Relaxed structures: RuSn2

In RuSn2, one Ru atom in 8 was replaced by Fe, Ag or Pt. All runs used one cell of 24 atoms, in which the atoms and the lattice relaxed.

RuSn2 (I4/mcm), relaxed in PBEsol:
{"group": "I4/mcm", "cell": {"a": 6.355, "c": 5.715}, "sites": [["Ru", "4a", 0, 0, 0.25], ["Sn", "8h", 0.1631, 0.3369, 0]]}

Fe substituting for Ru in RuSn2 (I4/mcm), 1 in 8, spin-polarized, relaxed in PBEsol:
{"group": "I422", "cell": {"a": 9.063, "c": 11.208}, "sites": [["Fe", "2b", 0, 0, 0.5], ["Ru", "2a", 0, 0, 0], ["Ru", "4c", 0, 0.5, 0], ["Ru", "4d", 0, 0.5, 0.25], ["Ru", "4e", 0, 0, 0.2643], ["Sn", "16k", 0.0868, 0.2479, 0.873], ["Sn", "16k", 0.0893, 0.2543, 0.3763]]}

Ag substituting for Ru in RuSn2 (I4/mcm), 1 in 8, relaxed in PBEsol:
{"group": "I422", "cell": {"a": 9.078, "c": 11.385}, "sites": [["Ag", "2b", 0, 0, 0.5], ["Ru", "2a", 0, 0, 0], ["Ru", "4c", 0, 0.5, 0], ["Ru", "4d", 0, 0.5, 0.25], ["Ru", "4e", 0, 0, 0.2565], ["Sn", "16k", 0.0886, 0.2491, 0.8754], ["Sn", "16k", 0.0888, 0.2591, 0.3694]]}

Pt substituting for Ru in RuSn2 (I4/mcm), 1 in 8, relaxed in PBEsol:
{"group": "I422", "cell": {"a": 9.029, "c": 11.399}, "sites": [["Pt", "2b", 0, 0, 0.5], ["Ru", "2a", 0, 0, 0], ["Ru", "4c", 0, 0.5, 0], ["Ru", "4d", 0, 0.5, 0.25], ["Ru", "4e", 0, 0, 0.2531], ["Sn", "16k", 0.0879, 0.2497, 0.8755], ["Sn", "16k", 0.0881, 0.2544, 0.3724]]}
